Crystal record: MgZnNa2F6 (Fm-3m)

MgZnNa2F6 was modelled from MgTlF3 (Pm-3m) by replacing 50% of the Mg by Zn in an ordered pattern, then replacing Tl by Na.

Method
The geometry is from r2SCAN (our DFT code, 500 eV cutoff) under symmetry constraints. Values from the hybrid HSE06 (VASP) and PBEsol (our DFT code) follow a separate relaxation.

Computing times, on virtual CPUs of a shared AMD EPYC server
Method | k-points | One run
r2SCAN (our DFT code) | 7×7×7 | 29 s on 1 CPU
PBEsol (our DFT code) | 7×7×7 | 22 s on 1 CPU
LAK (VASP) | 7×7×7 | not given
DD-PBE0 (VASP) | 4×4×4 | not given
HSE06 (VASP) | 3×3×3 | not given
One run is the wall time to compute the 10-atom cell from scratch, at fixed geometry with those k-points, plus any analysis of its bands, orbitals and charges, which differs between methods. One run of DD-PBE0 (VASP) leaves out the run for its permittivity. Semilocal runs correct the energies, forces and stresses of HSE06 (VASP) for a coarse k-mesh, and a single run's time leaves them out.

A machine-learned potential finds that this structure, once disturbed, distorts and gains at least 48 meV per atom. The HSE06 k-mesh is coarse, which can put its gap about 0.05 eV off.

Properties
Property | r2SCAN | HSE06 | PBEsol
Band gap (eV) | 5.60 | 7.21 | 4.74
Formation energy (eV/atom) | −3.074 | −2.964 | −2.808
Volume per atom (Å³) | 12.18 | 12.42 | 12.32
Harmonic-mean electron mass (m_e) | 0.540 | 0.535 | 0.522
Long-wavelength refractive index | 1.40 | n/a | 1.44

In r2SCAN the gap is direct; the valence edge is mainly F p and Zn d; the conduction edge is mainly Na s and F s. The hybrid DD-PBE0 in the program VASP disagrees on the band gap, giving 11.26 eV.

Stability
At 0 K, r2SCAN finds it unstable, with imaginary vibration at the zone centre (down to 135i cm⁻¹).

Structure
The crystal is cubic (Fm-3m). Its primitive cell in extended XYZ format, in Å:
10
Lattice="3.9342 0 3.9342 0 3.9342 3.9342 0 -3.9342 3.9342" pbc="T T T"
F 3.91 1.967 5.901
F 0.024 1.967 5.901
F 1.967 3.91 5.901
F 1.967 0.024 5.901
F 1.967 1.967 7.844
F 1.967 1.967 3.959
Zn 1.967 -1.967 5.901
Mg 1.967 1.967 5.901
Na 0 0 0
Na 0 0 3.934

Mg has 6 F at 1.94 Å; Zn has 6 F at 1.99 Å.